Relaxed structures: PdTe

The crystal structure of PdTe was changed from P63/mmc to rocksalt, wurtzite or zinc blende. The composition was held, and the atoms and the lattice relaxed within each structure's symmetry.

PdTe (P63/mmc), relaxed in rSCAN (VASP):
{"group": "P6_3/mmc", "cell": {"a": 4.188, "c": 5.729}, "sites": [["Pd", "2a", 0, 0, 0], ["Te", "2c", "1/3", "2/3", 0.25]]}

PdTe (Fm-3m), relaxed in rSCAN (VASP):
{"group": "Fm-3m", "cell": {"a": 5.573}, "sites": [["Pd", "4a", 0, 0, 0], ["Te", "4b", 0, 0, 0.5]]}

PdTe (Fm-3m), relaxed in optB88-vdW (CP2K):
{"group": "Fm-3m", "cell": {"a": 5.669}, "sites": [["Pd", "4a", 0, 0, 0], ["Te", "4b", 0, 0, 0.5]]}

PdTe (P63mc), unstable to distortion according to a learned potential, relaxed in rSCAN (VASP):
{"group": "P6_3mc", "cell": {"a": 3.979, "c": 7.699}, "sites": [["Pd", "2b", "1/3", "2/3", 0.0165], ["Te", "2b", "1/3", "2/3", 0.3595]]}

PdTe (P63mc), unstable to distortion according to a learned potential, relaxed in optB88-vdW (CP2K):
{"group": "P6_3mc", "cell": {"a": 4.074, "c": 7.802}, "sites": [["Pd", "2b", "1/3", "2/3", 0.0164], ["Te", "2b", "1/3", "2/3", 0.3596]]}

PdTe (F-43m), unstable to distortion according to a learned potential, relaxed in rSCAN (VASP):
{"group": "F-43m", "cell": {"a": 5.998}, "sites": [["Pd", "4a", 0, 0, 0], ["Te", "4d", 0.25, 0.25, 0.75]]}

PdTe (F-43m), unstable to distortion according to a learned potential, relaxed in optB88-vdW (CP2K):
{"group": "F-43m", "cell": {"a": 6.118}, "sites": [["Pd", "4a", 0, 0, 0], ["Te", "4d", 0.25, 0.25, 0.75]]}
